Crystal record: Pr4CoGa12 (Im-3m)

The starting structure is that of Lu4PdGa12 (Im-3m), with Lu replaced by Pr, and Pd replaced by Co.

VASP relaxed the atoms and the lattice in PBE, with PBE PAW potentials (Co, Ga_d, Pr_3), a 520 eV cutoff, Gaussian smearing of 0.1 eV and 4×4×4 k-points along the computed cell's own vectors. The spins are collinear and spin–orbit coupling is left out, so no moment has an orbital part. An atom's moment is the part within a sphere round it, so the atoms' moments needn't add up to the cell's.

Computing times, on virtual CPUs of a shared Intel Xeon server
Method | k-points | Work | Runs | Total CPU time
PBE (VASP) | 4×4×4 | 1 cell of 17 atoms, relaxed | 2 | 43 min
A total includes any relaxation, mostly from another method's geometry, and further runs for band edges, spin states, other properties or references, whose cells and meshes can differ.

The 4f electrons of Pr are frozen in the core, as in Pr³⁺, so no computed moment includes theirs. By Hund's rules the free ion has 3.2 μB, from spin and orbit together, and a crystal's field can lower that. The PBE formation energy is against the pure elements, each relaxed by the same method, and has no fitted corrections. In a test on known compounds, such values lay typically 0.05 eV per atom from measured enthalpies, and over 0.18 in one case of ten. It doesn't show whether the crystal is stable against other compounds.

The crystal is cubic, Im-3m (No. 229), with a = 8.809 Å. These and the sites are of the conventional cell, and the computed one has 17 atoms.

Element | Site | Position | Spin moment in PBE, without the 4f electrons of Pr (μB)
Co | 2a | 0, 0, 0 | 0.00
Ga | 12d | 0, 1/4, 1/2 | 0.00
Ga | 12e | 0, 0, 0.2816 | 0.00
Pr | 8c | 1/4, 1/4, 1/4 | 0.00

Net spin moment of the 17-atom cell, without the 4f electrons of Pr: PBE gives 0.00 μB
Formation energy: PBE gives −0.540 eV/atom
Volume: PBE gives 20.10 Å³ per atom

In PBE the state given has no atom with a moment of 0.1 μB or more, and no gap or one of under 0.1 eV. Its spins started with sizes of 2.5 μB on Co. The crystal was relaxed from a start with parallel spins. No antiparallel start was tried, and one might keep its moments. The relaxation kept the symmetry of the atoms and their starting spins. Any distortions of under 0.02 Å were then averaged out.